Relaxed structures: Ga2Al3N5

One point defect at a time was put into Ga2Al3N5: Al vacancy (site 2 of 2); O interstitial. The perfect cell has 40 atoms. Its lattice was held, and the atoms relaxed.

A neutral Al vacancy (site 2 of 2) in Ga2Al3N5 (C2/m), 40-atom cell, relaxed in r2SCAN:
{"group": "C2/m", "cell": {"a": 13.002, "b": 8.215, "c": 9.199, "beta": 134.95}, "sites": [["Al", "2b", 0, 0.5, 0], ["Al", "4h", 0, 0.2503, 0.5], ["Al", "4i", 0.0935, 0.5, 0.7935], ["Al", "4i", 0.0996, 0, 0.8029], ["Al", "8j", 0.0977, 0.2431, 0.2919], ["Ga", "4i", 0.2041, 0, 0.6066], ["Ga", "4i", 0.2094, 0.5, 0.6127], ["Ga", "8j", 0.1933, 0.2412, 0.093], ["N", "2c", 0, 0, 0.5], ["N", "2d", 0, 0.5, 0.5], ["N", "4g", 0, 0.2641, 0], ["N", "4i", 0.0946, 0.5, 0.2935], ["N", "4i", 0.1007, 0, 0.3112], ["N", "4i", 0.2007, 0.5, 0.0984], ["N", "4i", 0.2149, 0, 0.1011], ["N", "8j", 0.0928, 0.248, 0.79], ["N", "8j", 0.2001, 0.2526, 0.5972]]}

A neutral Al vacancy (site 2 of 2) in Ga2Al3N5 (C2/m), 40-atom cell, relaxed in PBEsol:
{"group": "C2/m", "cell": {"a": 13.028, "b": 8.231, "c": 9.215, "beta": 134.96}, "sites": [["Al", "2b", 0, 0.5, 0], ["Al", "4h", 0, 0.2497, 0.5], ["Al", "4i", 0.1998, 0, 0.7933], ["Al", "4i", 0.2029, 0.5, 0.8025], ["Al", "8j", 0.1941, 0.2433, 0.292], ["Ga", "4i", 0.0966, 0, 0.3868], ["Ga", "4i", 0.0977, 0.5, 0.3937], ["Ga", "8j", 0.1004, 0.2413, 0.907], ["N", "2c", 0, 0, 0.5], ["N", "2d", 0, 0.5, 0.5], ["N", "4g", 0, 0.2641, 0], ["N", "4i", 0.1023, 0.5, 0.9015], ["N", "4i", 0.1137, 0, 0.8989], ["N", "4i", 0.1992, 0.5, 0.2941], ["N", "4i", 0.2102, 0, 0.3108], ["N", "8j", 0.1031, 0.2475, 0.4033], ["N", "8j", 0.1971, 0.2519, 0.7902]]}

A neutral O interstitial in Ga2Al3N5 (C2/m), 40-atom cell, relaxed in r2SCAN:
41
Lattice="-4.5977 4.1077 4.5961 4.5977 4.1077 -4.5961 -4.6046 4.1077 -4.603" pbc="T T T"
Al -0.882 8.16 -6.455
N -0.807 6.115 -6.446
N -2.678 8.123 -5.574
Ga -2.613 10.248 -5.61
Ga -2.696 6.123 -5.536
N 1.858 6.177 -5.534
N 0.01 4.109 -4.599
N -4.568 6.132 -4.608
Al 0.018 6.143 -4.598
Al -4.538 8.042 -4.583
N 0.027 8.175 -4.6
O -4.044 9.814 -4.381
Ga -1.846 4.067 -3.708
N -1.817 6.108 -3.667
Ga -1.823 8.222 -3.685
N 2.7 4.197 -3.616
N -3.731 4.046 -2.834
Al 0.921 4.127 -2.756
Al -3.683 6.118 -2.754
N 0.846 6.173 -2.737
N -3.667 8.112 -2.738
Al -3.569 10.243 -2.649
Al -0.878 2.058 -1.864
Al -0.987 6.147 -1.933
Al -5.453 8.206 -1.854
N -0.902 8.305 -1.882
N -0.814 4.104 -1.765
N -5.454 6.137 -1.826
N -2.86 6.109 -1.01
N -7.374 8.176 -0.98
Ga -2.714 4.118 -0.905
Ga -2.729 8.164 -0.918
N -0.491 6.528 -0.188
Al -0.029 0.104 -0.025
Al -4.574 6.142 -0.012
Ga -1.865 2.056 0.919
N -1.767 4.085 0.96
Ga -1.918 6.147 0.978
N -6.328 6.181 0.966
Al -3.705 4.078 1.844
N -3.684 6.143 1.803

A neutral O interstitial in Ga2Al3N5 (C2/m), 40-atom cell, relaxed in PBEsol:
41
Lattice="-4.6051 4.1154 4.6068 4.6051 4.1154 -4.6068 -4.6104 4.1154 -4.6121" pbc="T T T"
N -0.805 6.126 -6.459
Al -0.88 8.175 -6.467
N -2.682 8.139 -5.585
Ga -2.613 10.268 -5.628
Ga -2.697 6.133 -5.548
N 1.863 6.188 -5.542
N 0.012 4.116 -4.608
N -4.573 6.143 -4.618
Al 0.019 6.154 -4.607
Al -4.545 8.056 -4.593
N 0.028 8.191 -4.611
O -4.052 9.837 -4.394
Ga -1.85 4.074 -3.714
N -1.821 6.119 -3.678
Ga -1.828 8.24 -3.694
N 2.706 4.207 -3.624
N -3.734 4.051 -2.84
Al 0.921 4.135 -2.763
Al -3.687 6.128 -2.765
N 0.844 6.185 -2.741
N -3.671 8.132 -2.743
Al -3.57 10.259 -2.652
Al -0.88 2.063 -1.864
Al -0.993 6.163 -1.937
Al -5.461 8.22 -1.854
N -0.904 8.318 -1.888
N -0.816 4.112 -1.768
N -5.459 6.148 -1.831
N -2.865 6.12 -1.015
N -7.385 8.189 -0.981
Ga -2.716 4.127 -0.908
Ga -2.729 8.176 -0.917
N -0.493 6.537 -0.185
Al -0.029 0.104 -0.024
Al -4.581 6.154 -0.011
Ga -1.87 2.061 0.922
N -1.769 4.091 0.963
N -6.338 6.193 0.97
Ga -1.921 6.158 0.986
Al -3.709 4.086 1.845
N -3.689 6.155 1.808
